Tetragonal ScNb2Rh9 from first principles

The starting structure is a calculated one from the Alexandria database (agm005875584).

How was it computed?
The geometry is from r2SCAN (our DFT code, 500 eV cutoff) under symmetry constraints. Single-point runs followed with mBEEF (VASP). Values from PBEsol (our DFT code) and the machine-learned potential MACE-MPA-0 follow a separate relaxation.

Computing times, on virtual CPUs of a shared AMD EPYC server
Method | k-points | One run
r2SCAN (our DFT code) | 8×8×3 | 60 s on 1 CPU
r2SCAN (VASP) | 8×8×3 | not given
PBEsol (our DFT code) | 8×8×3 | 30 s on 1 CPU
mBEEF (VASP) | 8×8×3 | not given
r2SCAN+SOC (our DFT code) | 8×8×3 | 65 s on 2 CPUs
HSE06 (our DFT code) | 8×8×3 | 50 s on 8 CPUs
MACE-MPA-0 | n/a | under 1 s on 1 CPU
One run is the wall time to compute the 12-atom cell from scratch, at fixed geometry with those k-points, plus any analysis of its bands, orbitals and charges, which differs between methods.

mBEEF is a meta-GGA that was fitted to molecules, solids and adsorption together. The density of states is a broadened average over interpolated bands, and can be 20% or more from the value at the Fermi level itself.

Where are the atoms?
{"space_group": "P4/mmm (No. 123)", "abc_angstrom": [3.878, 3.878, 11.628], "angles": [90, 90, 90], "sites": [["Sc", "1a", 0, 0, 0], ["Nb", "2g", 0, 0, 0.3308], ["Rh", "1c", 0.5, 0.5, 0], ["Rh", "2e", 0, 0.5, 0.5], ["Rh", "2h", 0.5, 0.5, 0.336], ["Rh", "4i", 0, 0.5, 0.1721]]}

What does the calculation predict?
Property | Method and value
Formation energy (eV/atom) | r2SCAN gives −0.610, PBEsol gives −0.573, MACE-MPA-0 gives −0.563
Bulk modulus (GPa) | PBEsol gives 253, MACE-MPA-0 gives 227
Density of states within 0.4 eV of E_F (states/eV per atom) | r2SCAN gives 0.75, PBEsol gives 0.80, mBEEF gives 0.69
Shear modulus (GPa) | PBEsol gives 144, MACE-MPA-0 gives 117

What is known of its stability?
At 0 K, PBEsol finds no imaginary vibration at the zone centre.